Relaxed structures: CoPd5

Biaxial strain was applied to CoPd5 in the (10-10) plane. Positive strain is tensile. Indices refer to the conventional cell of the ordered crystal (P-62m). On the hexagonal axes of the simpler crystal in which Co and Pd aren't told apart, (10-10) is of the type {11-20}. The atoms and the rest of the lattice relaxed, so that the only stress is the imposed one.

CoPd5 (P-62m), +0.75% biaxial strain in the (10-10) plane, spin-polarized, relaxed in PBEsol:
{"group": "Amm2", "cell": {"a": 4.461, "b": 8.07, "c": 4.728}, "sites": [["Co", "2a", 0, 0, 0.9989], ["Pd", "2b", 0.5, 0, 0.6748], ["Pd", "4d", 0, 0.1673, 0.4982], ["Pd", "4e", 0.5, 0.1637, 0.1649]]}

CoPd5 (P-62m), +0.75% biaxial strain in the (10-10) plane, spin-polarized, relaxed in HSE06 (doubtful: the cells may be in different spin or electronic states, so their differences needn't come from the stated change):
{"group": "Amm2", "cell": {"a": 4.596, "b": 8.195, "c": 4.753}, "sites": [["Co", "2a", 0, 0, 0.9978], ["Pd", "2b", 0.5, 0, 0.6755], ["Pd", "4d", 0, 0.1651, 0.4983], ["Pd", "4e", 0.5, 0.1636, 0.165]]}

CoPd5 (P-62m), +1.5% biaxial strain in the (10-10) plane, spin-polarized, relaxed in PBEsol:
{"group": "Amm2", "cell": {"a": 4.494, "b": 8.018, "c": 4.763}, "sites": [["Co", "2a", 0, 0, 0.998], ["Pd", "2b", 0.5, 0, 0.6763], ["Pd", "4d", 0, 0.1679, 0.4965], ["Pd", "4e", 0.5, 0.164, 0.1664]]}

CoPd5 (P-62m), +1.5% biaxial strain in the (10-10) plane, spin-polarized, relaxed in HSE06 (doubtful: the cells may be in different spin or electronic states, so their differences needn't come from the stated change):
{"group": "Amm2", "cell": {"a": 4.63, "b": 8.137, "c": 4.788}, "sites": [["Co", "2a", 0, 0, 0.9961], ["Pd", "2b", 0.5, 0, 0.6778], ["Pd", "4d", 0, 0.1656, 0.4961], ["Pd", "4e", 0.5, 0.1639, 0.1669]]}

CoPd5 (P-62m), +2.25% biaxial strain in the (10-10) plane, spin-polarized, relaxed in PBEsol:
{"group": "Amm2", "cell": {"a": 4.528, "b": 7.973, "c": 4.799}, "sites": [["Co", "2a", 0, 0, 0.9973], ["Pd", "2b", 0.5, 0, 0.6776], ["Pd", "4d", 0, 0.1685, 0.4949], ["Pd", "4e", 0.5, 0.1643, 0.1676]]}

CoPd5 (P-62m), +2.25% biaxial strain in the (10-10) plane, spin-polarized, relaxed in HSE06 (doubtful: the cells may be in different spin or electronic states, so their differences needn't come from the stated change):
{"group": "Amm2", "cell": {"a": 4.664, "b": 8.088, "c": 4.823}, "sites": [["Co", "2a", 0, 0, 0.9947], ["Pd", "2b", 0.5, 0, 0.6797], ["Pd", "4d", 0, 0.1662, 0.4943], ["Pd", "4e", 0.5, 0.1641, 0.1685]]}

CoPd5 (P-62m), +2.25% biaxial strain in the (10-10) plane, other dimensions held, spin-polarized, relaxed in PBEsol:
{"group": "Amm2", "cell": {"a": 4.528, "b": 8.128, "c": 4.799}, "sites": [["Co", "2a", 0, 0, 0.9986], ["Pd", "2b", 0.5, 0, 0.6757], ["Pd", "4d", 0, 0.1677, 0.4973], ["Pd", "4e", 0.5, 0.1638, 0.1656]]}

CoPd5 (P-62m), +2.25% biaxial strain in the (10-10) plane, other dimensions held, spin-polarized, relaxed in HSE06 (doubtful: the cells may be in different spin or electronic states, so their differences needn't come from the stated change):
{"group": "Amm2", "cell": {"a": 4.664, "b": 8.17, "c": 4.823}, "sites": [["Co", "2a", 0, 0, 0.9958], ["Pd", "2b", 0.5, 0, 0.6784], ["Pd", "4d", 0, 0.1657, 0.4958], ["Pd", "4e", 0.5, 0.1638, 0.1671]]}
